Relaxed structures: BeCo2Si

In BeCo2Si, every Co atom was replaced by Fe or Ni. Each began in the structure of BeCo2Si, and the atoms and the lattice relaxed within its symmetry.

BeCo2Si (P4/mmm), relaxed in r2SCAN (our DFT code):
{"group": "P4/mmm", "cell": {"a": 2.677, "c": 5.222}, "sites": [["Be", "1a", 0, 0, 0], ["Co", "2h", 0.5, 0.5, 0.2461], ["Si", "1b", 0, 0, 0.5]]}

BeCo2Si (P4/mmm), relaxed in PBEsol (our DFT code):
{"group": "P4/mmm", "cell": {"a": 2.677, "c": 5.212}, "sites": [["Be", "1a", 0, 0, 0], ["Co", "2h", 0.5, 0.5, 0.2451], ["Si", "1b", 0, 0, 0.5]]}

BeCo2Si (P4/mmm), relaxed in LDA (VASP):
{"group": "P4/mmm", "cell": {"a": 2.659, "c": 5.17}, "sites": [["Be", "1a", 0, 0, 0], ["Co", "2h", 0.5, 0.5, 0.2441], ["Si", "1b", 0, 0, 0.5]]}

BeCo2Si (P4/mmm), relaxed in vdW-DF2 (VASP):
{"group": "P4/mmm", "cell": {"a": 2.75, "c": 5.334}, "sites": [["Be", "1a", 0, 0, 0], ["Co", "2h", 0.5, 0.5, 0.2448], ["Si", "1b", 0, 0, 0.5]]}

BeCo2Si (P4/mmm), relaxed in r2SCAN+rVV10 (VASP):
{"group": "P4/mmm", "cell": {"a": 2.674, "c": 5.212}, "sites": [["Be", "1a", 0, 0, 0], ["Co", "2h", 0.5, 0.5, 0.2456], ["Si", "1b", 0, 0, 0.5]]}

BeCo2Si (P4/mmm), relaxed in HSE12s (our DFT code):
{"group": "P4/mmm", "cell": {"a": 2.647, "c": 5.188}, "sites": [["Be", "1a", 0, 0, 0], ["Co", "2h", 0.5, 0.5, 0.2487], ["Si", "1b", 0, 0, 0.5]]}

BeCo2Si (P4/mmm), relaxed in HSE06 (our DFT code):
{"group": "P4/mmm", "cell": {"a": 2.661, "c": 5.207}, "sites": [["Be", "1a", 0, 0, 0], ["Co", "2h", 0.5, 0.5, 0.2478], ["Si", "1b", 0, 0, 0.5]]}

BeFe2Si (P4/mmm), spin-polarized, relaxed in PBEsol (our DFT code):
{"group": "P4/mmm", "cell": {"a": 2.697, "c": 5.211}, "sites": [["Be", "1a", 0, 0, 0], ["Fe", "2h", 0.5, 0.5, 0.2407], ["Si", "1b", 0, 0, 0.5]]}

BeFe2Si (P4/mmm), spin-polarized, relaxed in LDA (VASP):
{"group": "P4/mmm", "cell": {"a": 2.678, "c": 5.17}, "sites": [["Be", "1a", 0, 0, 0], ["Fe", "2h", 0.5, 0.5, 0.2393], ["Si", "1b", 0, 0, 0.5]]}

BeFe2Si (P4/mmm), spin-polarized, relaxed in vdW-DF2 (VASP):
{"group": "P4/mmm", "cell": {"a": 2.769, "c": 5.328}, "sites": [["Be", "1a", 0, 0, 0], ["Fe", "2h", 0.5, 0.5, 0.2408], ["Si", "1b", 0, 0, 0.5]]}

BeFe2Si (P4/mmm), spin-polarized, relaxed in r2SCAN+rVV10 (VASP):
{"group": "P4/mmm", "cell": {"a": 2.706, "c": 5.189}, "sites": [["Be", "1a", 0, 0, 0], ["Fe", "2h", 0.5, 0.5, 0.241], ["Si", "1b", 0, 0, 0.5]]}

BeFe2Si (P4/mmm), spin-polarized, relaxed in HSE06 (our DFT code) (doubtful):
{"group": "P4/mmm", "cell": {"a": 2.992, "c": 5.01}, "sites": [["Be", "1a", 0, 0, 0], ["Fe", "2h", 0.5, 0.5, 0.246], ["Si", "1b", 0, 0, 0.5]]}

BeNi2Si (P4/mmm), relaxed in r2SCAN (our DFT code):
{"group": "P4/mmm", "cell": {"a": 2.75, "c": 5.192}, "sites": [["Be", "1a", 0, 0, 0], ["Ni", "2h", 0.5, 0.5, 0.2473], ["Si", "1b", 0, 0, 0.5]]}

BeNi2Si (P4/mmm), relaxed in PBEsol (our DFT code):
{"group": "P4/mmm", "cell": {"a": 2.75, "c": 5.183}, "sites": [["Be", "1a", 0, 0, 0], ["Ni", "2h", 0.5, 0.5, 0.2464], ["Si", "1b", 0, 0, 0.5]]}

BeNi2Si (P4/mmm), relaxed in LDA (VASP):
{"group": "P4/mmm", "cell": {"a": 2.73, "c": 5.14}, "sites": [["Be", "1a", 0, 0, 0], ["Ni", "2h", 0.5, 0.5, 0.2455], ["Si", "1b", 0, 0, 0.5]]}

BeNi2Si (P4/mmm), relaxed in vdW-DF2 (VASP):
{"group": "P4/mmm", "cell": {"a": 2.841, "c": 5.286}, "sites": [["Be", "1a", 0, 0, 0], ["Ni", "2h", 0.5, 0.5, 0.2452], ["Si", "1b", 0, 0, 0.5]]}

BeNi2Si (P4/mmm), relaxed in r2SCAN+rVV10 (VASP):
{"group": "P4/mmm", "cell": {"a": 2.742, "c": 5.195}, "sites": [["Be", "1a", 0, 0, 0], ["Ni", "2h", 0.5, 0.5, 0.2467], ["Si", "1b", 0, 0, 0.5]]}

BeNi2Si (P4/mmm), relaxed in HSE12s (our DFT code):
{"group": "P4/mmm", "cell": {"a": 2.734, "c": 5.205}, "sites": [["Be", "1a", 0, 0, 0], ["Ni", "2h", 0.5, 0.5, 0.2494], ["Si", "1b", 0, 0, 0.5]]}

BeNi2Si (P4/mmm), relaxed in HSE06 (our DFT code):
{"group": "P4/mmm", "cell": {"a": 2.743, "c": 5.218}, "sites": [["Be", "1a", 0, 0, 0], ["Ni", "2h", 0.5, 0.5, 0.2486], ["Si", "1b", 0, 0, 0.5]]}
